Computed properties of RuPd2Si4 (R-3m)

This crystal was derived from PtNi2Si4 (R-3m) by replacing Pt by Ru, then replacing Ni by Pd.

Method
We optimised the atoms and lattice with plane-wave r2SCAN in our DFT code, keeping the symmetry. For comparison we relaxed it with the hybrid HSE06 (our DFT code), PBEsol (VASP) and the machine-learned potential MACE-MPA-0.

Computing times, on virtual CPUs of a shared AMD EPYC server
Method | k-points | One run
r2SCAN (our DFT code) | 12×12×12 | 87 s on 1 CPU
r2SCAN (VASP) | 12×12×12 | not given
PBEsol (VASP) | 12×12×12 | not given
r2SCAN (our DFT code, second run) | 12×12×12 | 62 s on 1 CPU
HSE06 (our DFT code) | 10×10×10 | 44 s on 12 CPUs
MACE-MPA-0 | n/a | under 1 s on 1 CPU
One run is the wall time to compute the 7-atom cell from scratch, at fixed geometry with those k-points, plus any analysis of its bands, orbitals and charges, which differs between methods.

A machine-learned potential finds that this structure, once disturbed, distorts and gains at least 49 meV per atom. HSE06 tends to make a metal's bands too wide and its moments too large, so a GGA is often nearer to measurement. The density of states is a broadened average over interpolated bands, and can be 20% or more from the value at the Fermi level itself.

Structure
The crystal is trigonal (R-3m). Its primitive cell in POSCAR format:
RuPd2Si4
1.0
1.8522 3.2081 0
-1.8522 3.2081 0
0 -2.1387 9.1047
Si Pd Ru
4 2 1
Direct
0.1905 0.1905 0.5714
0.8095 0.8095 0.4286
0.3759 0.3759 0.1278
0.6241 0.6241 0.8722
0.0992 0.0992 0.2977
0.9008 0.9008 0.7023
0 0 0

Properties
Property | Method and value
Formation energy (eV/atom) | r2SCAN gives −0.273, HSE06 gives −0.364, PBEsol gives −0.360, MACE-MPA-0 gives −0.303
Volume per atom (Å³) | r2SCAN gives 15.46, HSE06 gives 15.27, PBEsol gives 15.26, MACE-MPA-0 gives 15.42
Bulk modulus (GPa) | MACE-MPA-0 gives 148
Density of states at E_F (states/eV per atom) | r2SCAN gives 0.36, HSE06 gives 0.29, PBEsol gives 0.37

It has no band gap in r2SCAN. It has none in HSE06 either.

Stability
At 0 K, MACE-MPA-0 finds it unstable, with imaginary vibration in a supercell of 28 atoms (down to 174i cm⁻¹).